Relaxed structures: MgB4

In MgB4, one B atom in 32 (5-fold site) was replaced by Zn, Ge or Sn. All runs used one cell of 40 atoms, in which the atoms and the lattice relaxed.

MgB4 (Pnma), relaxed in r2SCAN+D3(BJ)-ATM:
{"group": "Pnma", "cell": {"a": 5.457, "b": 4.368, "c": 7.386}, "sites": [["B", "4c", 0.0525, 0.25, 0.6476], ["B", "4c", 0.221, 0.25, 0.8475], ["B", "8d", 0.1334, 0.0581, 0.4372], ["Mg", "4c", 0.0445, 0.25, 0.1387]]}

Zn substituting for B (5-fold site) in MgB4 (Pnma), 1 in 32, relaxed in r2SCAN:
40
Lattice="-5.5434 4.4787 0.0518 5.5396 4.4736 0.0165 0.0258 -4.534 -7.4605" pbc="T T T"
B 2.025 -2.052 -6.946
B -3.507 -0.312 -6.923
B 1.999 -0.335 -6.943
B 2.077 2.463 -6.898
Mg -0.215 -1.142 -6.388
Mg -0.134 3.19 -6.401
B -4.31 1.038 -6.258
B -2.482 1.048 -6.313
B 1.23 1.07 -6.276
B 3.017 1.133 -6.237
B -1.533 1.059 -4.85
B 0.282 1.079 -4.803
B 4.008 1.095 -4.819
B 0.302 5.529 -4.79
Mg -2.981 3.437 -4.733
Mg 2.581 3.39 -4.694
B -0.707 -0.309 -4.18
B 4.859 2.443 -4.199
B -0.745 2.461 -4.176
B -0.714 4.182 -4.164
B -4.765 1.927 -3.258
B 0.697 1.935 -3.253
B 0.702 0.213 -3.226
B 0.752 4.684 -3.226
B -0.265 -1.254 -2.658
Mg 3.015 1.128 -2.692
Mg -2.485 1.285 -2.677
B 1.509 3.286 -2.563
B -0.312 3.356 -2.596
B -3.998 3.323 -2.547
B 4.35 3.049 -1.223
B 2.404 3.252 -1.071
B -1.25 3.456 -1.087
Mg 0.418 1.372 -1.031
B -3.09 3.363 -1.043
Mg 0.223 5.539 -1.003
B -2.151 4.746 -0.451
B -2.139 6.379 -0.453
B -1.999 2.151 -0.351
Zn 3.772 4.712 -0.446

Zn substituting for B (5-fold site) in MgB4 (Pnma), 1 in 32, relaxed in PBEsol:
40
Lattice="-5.4914 4.4784 0.0507 5.4872 4.4729 0.0138 0.0268 -4.5302 -7.4805" pbc="T T T"
B 2.013 -2.046 -6.956
B 1.987 -0.329 -6.963
B -3.48 -0.309 -6.942
B 2.05 2.464 -6.917
Mg -0.242 -1.139 -6.417
Mg -0.175 3.164 -6.422
B -4.266 1.045 -6.262
B -2.447 1.048 -6.342
B 1.223 1.07 -6.281
B 3.001 1.137 -6.272
B -1.513 1.059 -4.878
B 3.975 1.096 -4.851
B 0.292 1.078 -4.805
B 0.309 5.531 -4.794
Mg 2.521 3.396 -4.703
Mg -2.992 3.453 -4.738
B -0.7 -0.307 -4.196
B 4.815 2.444 -4.22
B -0.737 2.461 -4.192
B -0.707 4.182 -4.183
B -4.72 1.929 -3.265
B 0.694 1.938 -3.26
B 0.697 0.214 -3.232
B 0.742 4.685 -3.233
B -0.275 -1.248 -2.679
Mg 3.036 1.136 -2.705
Mg -2.427 1.308 -2.692
B 1.491 3.288 -2.555
B -0.323 3.352 -2.616
B -3.967 3.322 -2.539
B 4.296 3.044 -1.247
B 2.373 3.258 -1.06
B -1.247 3.454 -1.111
Mg 0.469 1.352 -1.036
B -3.078 3.361 -1.034
Mg 0.258 5.536 -1.004
B -2.137 4.743 -0.456
Zn 3.751 4.719 -0.465
B -2.126 6.378 -0.454
B -1.981 2.155 -0.345

Zn substituting for B (5-fold site) in MgB4 (Pnma), 1 in 32, relaxed in r2SCAN+D3(BJ)-ATM:
40
Lattice="-5.5217 4.4679 0.0513 5.5162 4.4607 0.0161 0.0266 -4.5214 -7.4413" pbc="T T T"
B 2.015 -2.046 -6.928
B -3.496 -0.31 -6.907
B 1.989 -0.333 -6.926
B 2.064 2.456 -6.884
Mg -0.218 -1.135 -6.372
Mg -0.139 3.18 -6.383
B -2.473 1.047 -6.296
B 1.221 1.068 -6.261
B -4.296 1.038 -6.244
B 3.003 1.131 -6.221
B -1.531 1.057 -4.836
B 0.28 1.077 -4.791
B 3.988 1.093 -4.806
B 0.298 5.516 -4.779
Mg -2.972 3.422 -4.721
Mg 2.567 3.372 -4.685
B -0.707 -0.307 -4.167
B 4.836 2.437 -4.188
B -0.745 2.456 -4.164
B -0.715 4.172 -4.153
B -4.743 1.925 -3.252
B 0.703 0.214 -3.219
B 0.698 1.932 -3.247
B 0.751 4.674 -3.22
B -0.262 -1.248 -2.651
Mg 3.006 1.118 -2.683
Mg -2.478 1.271 -2.67
B -0.31 3.348 -2.589
B 1.507 3.279 -2.558
B -3.978 3.316 -2.542
B 4.335 3.041 -1.22
B 2.395 3.245 -1.068
B -1.241 3.448 -1.084
Mg 0.418 1.37 -1.031
B -3.077 3.355 -1.042
Mg 0.225 5.525 -1.002
B -2.128 6.364 -0.45
B -2.139 4.734 -0.447
Zn 3.76 4.7 -0.443
B -1.99 2.146 -0.35

Zn substituting for B (5-fold site) in MgB4 (Pnma), 1 in 32, relaxed in HSE06:
40
Lattice="-5.5131 4.4753 0.0518 5.5068 4.467 0.0161 0.0272 -4.5285 -7.4744" pbc="T T T"
B 2.02 -2.05 -6.95
B 1.992 -0.334 -6.952
B -3.491 -0.312 -6.936
B 2.062 2.456 -6.913
Mg -0.237 -1.14 -6.41
Mg -0.159 3.154 -6.416
B -4.281 1.039 -6.26
B -2.459 1.043 -6.33
B 1.229 1.068 -6.276
B 3.007 1.132 -6.254
B -1.519 1.058 -4.866
B 0.29 1.078 -4.803
B 3.991 1.095 -4.838
B 0.309 5.524 -4.792
Mg -2.991 3.448 -4.735
Mg 2.541 3.385 -4.698
B -0.702 -0.306 -4.19
B 4.833 2.437 -4.211
B -0.741 2.458 -4.187
B -0.708 4.179 -4.176
B -4.742 1.929 -3.262
B 0.689 1.936 -3.256
B 0.694 0.213 -3.23
B 0.741 4.678 -3.231
B -0.273 -1.251 -2.67
Mg 3.036 1.13 -2.697
Mg -2.45 1.305 -2.688
B 1.491 3.282 -2.558
B -0.326 3.351 -2.608
B -3.985 3.321 -2.543
B 4.312 3.032 -1.242
B 2.377 3.251 -1.062
B -1.254 3.459 -1.102
Mg 0.46 1.364 -1.035
B -3.086 3.362 -1.041
Mg 0.252 5.526 -0.999
Zn 3.763 4.709 -0.459
B -1.993 2.155 -0.354
B -2.143 4.74 -0.449
B -2.134 6.374 -0.449

Ge substituting for B (5-fold site) in MgB4 (Pnma), 1 in 32, relaxed in r2SCAN:
40
Lattice="-5.5259 4.4753 0.0366 5.5384 4.4904 0.0152 0.0081 -4.5267 -7.4935" pbc="T T T"
B 2.031 -2.029 -6.954
B -3.521 -0.318 -6.969
B 1.984 -0.34 -6.974
B 2.048 2.482 -6.949
Mg -0.259 -1.156 -6.404
Mg -0.136 3.174 -6.413
B -4.306 1.049 -6.293
B -2.48 1.046 -6.35
B 1.238 1.069 -6.315
B 3.018 1.166 -6.25
B -1.523 1.064 -4.883
B 0.281 1.073 -4.824
B 4.003 1.11 -4.836
B 0.306 5.55 -4.81
Mg -3.008 3.491 -4.745
Mg 2.558 3.476 -4.697
B -0.717 -0.311 -4.202
B -0.746 2.477 -4.218
B 4.836 2.472 -4.215
B -0.711 4.185 -4.206
B -4.779 1.917 -3.266
B 0.698 1.934 -3.281
B 0.691 0.229 -3.227
B 0.749 4.704 -3.242
Mg -2.491 1.409 -2.768
B -0.274 -1.244 -2.679
Mg 3.024 1.129 -2.727
B -4.004 3.323 -2.573
B 1.501 3.291 -2.591
B -0.313 3.351 -2.631
B 4.333 3.024 -1.248
Mg 0.548 1.446 -1.051
B 2.393 3.227 -1.094
B -3.089 3.367 -1.068
B -1.242 3.442 -1.113
Mg 0.246 5.503 -1.017
B -2.126 4.735 -0.451
Ge 3.779 4.734 -0.487
B -2.012 2.159 -0.367
B -2.116 6.37 -0.444

Ge substituting for B (5-fold site) in MgB4 (Pnma), 1 in 32, relaxed in PBEsol:
40
Lattice="-5.4678 4.4748 0.0366 5.4752 4.4838 0.0112 0.0131 -4.5195 -7.5289" pbc="T T T"
B 2.021 -2.018 -6.976
B -3.49 -0.307 -6.997
B 1.971 -0.326 -7.008
B 2.013 2.483 -6.986
Mg -0.283 -1.169 -6.452
B -2.434 1.054 -6.393
Mg -0.188 3.12 -6.442
B -4.251 1.063 -6.304
B 1.229 1.07 -6.329
B 2.997 1.171 -6.301
B -1.499 1.069 -4.924
B 3.967 1.11 -4.887
B 0.297 1.075 -4.831
Mg -3.022 3.496 -4.759
B 0.316 5.552 -4.823
Mg 2.489 3.465 -4.719
B -0.711 -0.305 -4.232
B -0.737 2.476 -4.238
B 4.782 2.471 -4.248
B -0.705 4.185 -4.237
B -4.729 1.925 -3.277
B 0.695 1.94 -3.289
B 0.734 4.704 -3.256
B 0.687 0.232 -3.241
Mg 3.053 1.122 -2.751
Mg -2.433 1.405 -2.788
B -0.289 -1.233 -2.711
B -0.329 3.35 -2.657
B -3.971 3.325 -2.566
B 1.477 3.299 -2.581
B 4.266 3.022 -1.286
Mg 0.62 1.393 -1.061
B 2.355 3.244 -1.081
B -3.081 3.367 -1.06
B -1.244 3.446 -1.143
Mg 0.277 5.492 -1.021
B -2.112 4.734 -0.457
Ge 3.768 4.737 -0.497
B -1.996 2.166 -0.37
B -2.1 6.374 -0.447

Ge substituting for B (5-fold site) in MgB4 (Pnma), 1 in 32, relaxed in r2SCAN+D3(BJ)-ATM:
40
Lattice="-5.5012 4.464 0.0364 5.5128 4.478 0.0144 0.0089 -4.5139 -7.4778" pbc="T T T"
B -3.508 -0.317 -6.955
B 1.974 -0.337 -6.96
B 2.021 -2.023 -6.939
B 2.034 2.475 -6.937
Mg -0.262 -1.145 -6.391
Mg -0.142 3.163 -6.398
B -4.291 1.048 -6.281
B -2.468 1.044 -6.337
B 1.229 1.066 -6.303
B 3.004 1.163 -6.239
B -1.519 1.063 -4.873
B 0.281 1.071 -4.813
B 3.982 1.108 -4.827
B 0.304 5.537 -4.801
Mg -3 3.476 -4.735
Mg 2.542 3.457 -4.69
B -0.718 -0.308 -4.192
B -0.745 2.471 -4.208
B 4.811 2.467 -4.207
B -0.711 4.175 -4.197
B -4.754 1.915 -3.262
B 0.699 1.931 -3.276
B 0.691 0.23 -3.219
B 0.748 4.694 -3.237
Mg -2.478 1.395 -2.762
B -0.273 -1.239 -2.674
Mg 3.017 1.119 -2.72
B -3.983 3.316 -2.567
B -0.312 3.343 -2.626
B 1.498 3.285 -2.586
B 4.314 3.015 -1.247
Mg 0.549 1.446 -1.051
B 2.384 3.222 -1.092
B -3.076 3.358 -1.067
B -1.234 3.434 -1.112
Mg 0.251 5.491 -1.017
Ge 3.77 4.721 -0.483
B -2 2.154 -0.366
B -2.115 4.722 -0.449
B -2.104 6.353 -0.443

Ge substituting for B (5-fold site) in MgB4 (Pnma), 1 in 32, relaxed in HSE06:
40
Lattice="-5.4835 4.4711 0.0384 5.4912 4.4803 0.0112 0.0143 -4.5175 -7.5185" pbc="T T T"
B 2.027 -2.022 -6.971
B -3.489 -0.311 -6.986
B 1.973 -0.334 -6.995
B 2.027 2.479 -6.974
Mg -0.28 -1.166 -6.437
B -2.442 1.052 -6.38
Mg -0.166 3.133 -6.43
B -4.263 1.055 -6.305
B 1.237 1.068 -6.325
B 3.006 1.167 -6.284
B -1.502 1.069 -4.91
B 3.983 1.108 -4.873
B 0.296 1.073 -4.831
Mg -3.016 3.483 -4.756
B 0.317 5.544 -4.821
Mg 2.508 3.466 -4.711
B -0.712 -0.304 -4.221
B -0.735 2.473 -4.231
B 4.797 2.467 -4.237
B -0.706 4.182 -4.224
B -4.746 1.922 -3.272
B 0.693 1.937 -3.288
B 0.733 4.699 -3.251
B 0.684 0.231 -3.238
Mg -2.446 1.412 -2.782
B -0.285 -1.235 -2.699
Mg 3.045 1.114 -2.747
B -3.982 3.322 -2.567
B -0.325 3.346 -2.646
B 1.48 3.293 -2.587
B 4.282 3.028 -1.274
Mg 0.592 1.418 -1.061
B 2.365 3.234 -1.089
B -3.083 3.362 -1.062
B -1.247 3.438 -1.132
Mg 0.271 5.491 -1.02
B -2.11 4.729 -0.451
Ge 3.756 4.728 -0.488
B -2.002 2.16 -0.37
B -2.098 6.366 -0.447

Sn substituting for B (5-fold site) in MgB4 (Pnma), 1 in 32, relaxed in r2SCAN:
40
Lattice="-5.5728 4.5392 0.0584 5.5438 4.5024 0.016 0.043 -4.5836 -7.5705" pbc="T T T"
B 2.012 -0.339 -7.069
B 2.077 -2.048 -6.977
B -3.56 -0.295 -6.952
B 1.988 2.505 -6.973
Mg -0.231 -1.341 -6.535
B -2.462 1.089 -6.398
Mg -0.319 2.805 -6.439
B 1.259 1.042 -6.333
B -4.305 1.092 -6.294
B 3.013 1.202 -6.342
B -1.511 1.07 -4.927
B 4.036 1.11 -4.944
Mg 2.449 -0.904 -4.842
B 0.298 1.06 -4.824
B 0.299 5.594 -4.836
Mg 2.514 3.467 -4.701
B -0.714 -0.326 -4.275
B 4.857 2.462 -4.299
B -0.741 4.221 -4.269
B -0.774 2.489 -4.204
B 0.687 0.225 -3.266
B -4.828 1.96 -3.285
B 0.684 1.962 -3.278
B 0.697 4.742 -3.262
B -0.32 -1.286 -2.761
Mg 3.345 1.053 -2.757
Mg -2.507 1.491 -2.778
B 1.433 3.34 -2.554
B -4.098 3.382 -2.555
B -0.4 3.407 -2.642
B 4.251 2.925 -1.38
Mg 1.061 1.274 -1.128
B -1.365 3.547 -1.123
B -3.222 3.442 -1.026
B 2.353 3.351 -1.043
Mg 0.315 5.458 -1.008
Sn 4.206 4.845 -0.472
B -2.232 6.448 -0.466
B -2.253 4.808 -0.43
B -2.14 2.29 -0.331

Sn substituting for B (5-fold site) in MgB4 (Pnma), 1 in 32, relaxed in PBEsol:
40
Lattice="-5.5285 4.5353 0.0566 5.5 4.4989 0.0121 0.0439 -4.5752 -7.5739" pbc="T T T"
B 2.013 -0.326 -7.067
B 2.07 -2.034 -6.986
B -3.538 -0.293 -6.967
B 1.972 2.505 -6.981
Mg -0.236 -1.29 -6.536
B -2.442 1.081 -6.413
Mg -0.313 2.828 -6.438
B 1.244 1.045 -6.332
B -4.275 1.102 -6.305
B 2.992 1.206 -6.341
B 4.005 1.106 -4.95
B -1.504 1.066 -4.938
Mg 2.428 -0.924 -4.835
B 0.299 1.063 -4.824
B 0.302 5.592 -4.843
Mg 2.482 3.461 -4.705
B -0.71 -0.323 -4.277
B 4.821 2.459 -4.306
B -0.731 4.215 -4.278
B -0.768 2.484 -4.213
B 0.678 0.226 -3.264
B -4.789 1.959 -3.29
B 0.675 1.959 -3.28
B 0.694 4.737 -3.269
B -0.315 -1.275 -2.767
Mg 3.301 1.048 -2.771
Mg -2.479 1.482 -2.785
B -0.393 3.398 -2.653
B 1.429 3.336 -2.553
B -4.059 3.378 -2.553
B 4.218 2.927 -1.391
Mg 1.038 1.287 -1.134
B -1.347 3.54 -1.139
B 2.343 3.338 -1.048
B -3.197 3.436 -1.025
Mg 0.32 5.474 -1.014
Sn 4.154 4.834 -0.476
B -2.21 6.442 -0.462
B -2.228 4.802 -0.435
B -2.106 2.294 -0.316

Sn substituting for B (5-fold site) in MgB4 (Pnma), 1 in 32, relaxed in r2SCAN+D3(BJ)-ATM:
40
Lattice="-5.552 4.5296 0.0576 5.521 4.4901 0.0161 0.0434 -4.572 -7.5542" pbc="T T T"
B 2.004 -0.336 -7.054
B 2.068 -2.04 -6.961
B 1.974 2.499 -6.961
B -3.551 -0.294 -6.937
Mg -0.233 -1.346 -6.521
B -2.455 1.087 -6.384
Mg -0.332 2.788 -6.427
B 1.248 1.039 -6.321
B -4.294 1.092 -6.286
B 2.999 1.199 -6.329
B -1.51 1.068 -4.915
B 4.016 1.107 -4.933
Mg 2.435 -0.899 -4.828
B 0.296 1.059 -4.814
B 0.296 5.581 -4.828
Mg 2.499 3.453 -4.694
B -0.715 -0.324 -4.265
B 4.834 2.456 -4.289
B -0.741 4.21 -4.262
B -0.776 2.484 -4.194
B 0.685 0.227 -3.26
B -4.808 1.959 -3.28
B 0.683 1.96 -3.272
B 0.696 4.733 -3.258
B -0.32 -1.279 -2.754
Mg -2.499 1.48 -2.771
Mg 3.345 1.05 -2.749
B -4.081 3.377 -2.55
B -0.399 3.401 -2.637
B 1.43 3.335 -2.549
B 4.236 2.922 -1.372
Mg 1.067 1.27 -1.132
B -1.357 3.54 -1.121
B 2.347 3.345 -1.04
B -3.211 3.436 -1.025
Mg 0.319 5.435 -1.005
Sn 4.2 4.837 -0.467
B -2.223 6.434 -0.463
B -2.242 4.797 -0.428
B -2.132 2.285 -0.334

Sn substituting for B (5-fold site) in MgB4 (Pnma), 1 in 32, relaxed in HSE06:
40
Lattice="-5.5617 4.5372 0.0542 5.5249 4.4908 0.0167 0.0435 -4.5739 -7.5617" pbc="T T T"
B 2.016 -0.333 -7.056
B 2.078 -2.04 -6.97
B -3.552 -0.291 -6.95
B 1.979 2.5 -6.968
Mg -0.238 -1.335 -6.533
B -2.457 1.088 -6.397
Mg -0.331 2.797 -6.437
B 1.25 1.041 -6.325
B -4.298 1.098 -6.298
B 3 1.198 -6.33
B -1.511 1.068 -4.927
B 4.025 1.103 -4.939
Mg 2.432 -0.906 -4.826
B 0.294 1.061 -4.821
B 0.293 5.588 -4.836
Mg 2.495 3.454 -4.696
B -0.714 -0.322 -4.27
B 4.843 2.453 -4.291
B -0.74 4.213 -4.27
B -0.773 2.483 -4.204
B 0.675 0.225 -3.263
B -4.826 1.965 -3.284
B 0.671 1.961 -3.274
B 0.683 4.735 -3.262
B -0.322 -1.274 -2.756
Mg 3.351 1.049 -2.753
Mg -2.506 1.483 -2.782
B 1.425 3.337 -2.551
B -4.095 3.384 -2.552
B -0.404 3.399 -2.643
B 4.236 2.932 -1.37
Mg 1.063 1.272 -1.135
B -1.367 3.543 -1.129
B 2.352 3.343 -1.043
B -3.22 3.443 -1.027
Mg 0.322 5.449 -1.005
Sn 4.186 4.842 -0.461
B -2.231 6.444 -0.463
B -2.248 4.806 -0.433
B -2.139 2.289 -0.338
